Relaxed structures: Cs2Sr2PAs

In Cs2Sr2PAs, a fraction x of the As atoms was replaced by Bi. Every composition used one cell of 12 atoms with 2 of these sites, and the atoms and the lattice relaxed.

Cs2Sr2PAs (P4mm), relaxed in mBEEF (VASP):
{"group": "P4mm", "cell": {"a": 5.447, "c": 8.275}, "sites": [["As", "1b", 0.5, 0.5, 0.4389], ["Cs", "1a", 0, 0, 0.2389], ["Cs", "1b", 0.5, 0.5, 0.0032], ["P", "1a", 0, 0, 0.7998], ["Sr", "2c", 0, 0.5, 0.6267]]}

Cs2Sr2PAs (P4mm), relaxed in r2SCAN+D3(BJ) (our DFT code):
{"group": "P4mm", "cell": {"a": 5.378, "c": 8.161}, "sites": [["As", "1b", 0.5, 0.5, 0.4353], ["Cs", "1a", 0, 0, 0.2404], ["Cs", "1b", 0.5, 0.5, 0.0011], ["P", "1a", 0, 0, 0.8039], ["Sr", "2c", 0, 0.5, 0.6268]]}

Cs4Sr4P2BiAs (I4mm), relaxed in PBEsol (our DFT code):
{"group": "I4mm", "cell": {"a": 7.677, "c": 16.58}, "sites": [["As", "2a", 0, 0, 0.7237], ["Bi", "2a", 0, 0, 0.2045], ["Cs", "2a", 0, 0, 0.5069], ["Cs", "2a", 0, 0, 0.9886], ["Cs", "4b", 0, 0.5, 0.1196], ["P", "4b", 0, 0.5, 0.401], ["Sr", "8c", 0.2465, 0.2465, 0.8173]]}

Cs4Sr4P2BiAs (I4mm), relaxed in mBEEF (VASP):
{"group": "I4mm", "cell": {"a": 7.812, "c": 16.984}, "sites": [["As", "2a", 0, 0, 0.7265], ["Bi", "2a", 0, 0, 0.2064], ["Cs", "2a", 0, 0, 0.5079], ["Cs", "2a", 0, 0, 0.9906], ["Cs", "4b", 0, 0.5, 0.1189], ["P", "4b", 0, 0.5, 0.3988], ["Sr", "8c", 0.2463, 0.2463, 0.8169]]}

Cs4Sr4P2BiAs (I4mm), relaxed in r2SCAN+D3(BJ) (our DFT code):
{"group": "I4mm", "cell": {"a": 7.717, "c": 16.752}, "sites": [["As", "2a", 0, 0, 0.7243], ["Bi", "2a", 0, 0, 0.2052], ["Cs", "2a", 0, 0, 0.5073], ["Cs", "2a", 0, 0, 0.9888], ["Cs", "4b", 0, 0.5, 0.1191], ["P", "4b", 0, 0.5, 0.401], ["Sr", "8c", 0.2465, 0.2465, 0.8171]]}

Cs4Sr4P2BiAs (I4mm), relaxed in LDA (SIESTA):
{"group": "I4mm", "cell": {"a": 7.541, "c": 16.379}, "sites": [["As", "2a", 0, 0, 0.7205], ["Bi", "2a", 0, 0, 0.2032], ["Cs", "2a", 0, 0, 0.5049], ["Cs", "2a", 0, 0, 0.9878], ["Cs", "4b", 0, 0.5, 0.1201], ["P", "4b", 0, 0.5, 0.4043], ["Sr", "8c", 0.2465, 0.2465, 0.8173]]}

Cs2Sr2PBi (P4mm), relaxed in PBEsol (our DFT code):
{"group": "P4mm", "cell": {"a": 5.483, "c": 8.512}, "sites": [["Bi", "1b", 0.5, 0.5, 0.419], ["Cs", "1a", 0, 0, 0.2407], ["Cs", "1b", 0.5, 0.5, 0.9901], ["P", "1a", 0, 0, 0.8008], ["Sr", "2c", 0, 0.5, 0.6418]]}

Cs2Sr2PBi (P4mm), relaxed in mBEEF (VASP):
{"group": "P4mm", "cell": {"a": 5.582, "c": 8.711}, "sites": [["Bi", "1a", 0, 0, 0.4234], ["Cs", "1a", 0, 0, 0.9935], ["Cs", "1b", 0.5, 0.5, 0.2399], ["P", "1b", 0.5, 0.5, 0.7965], ["Sr", "2c", 0, 0.5, 0.6405]]}

Cs2Sr2PBi (P4mm), relaxed in r2SCAN+D3(BJ) (our DFT code):
{"group": "P4mm", "cell": {"a": 5.515, "c": 8.591}, "sites": [["Bi", "1b", 0.5, 0.5, 0.421], ["Cs", "1a", 0, 0, 0.2387], ["Cs", "1b", 0.5, 0.5, 0.9906], ["P", "1a", 0, 0, 0.8013], ["Sr", "2c", 0, 0.5, 0.6414]]}

Cs2Sr2PBi (P4mm), relaxed in LDA (SIESTA):
{"group": "P4mm", "cell": {"a": 5.384, "c": 8.394}, "sites": [["Bi", "1a", 0, 0, 0.4158], ["Cs", "1a", 0, 0, 0.9872], ["Cs", "1b", 0.5, 0.5, 0.2398], ["P", "1b", 0.5, 0.5, 0.8078], ["Sr", "2c", 0, 0.5, 0.6418]]}
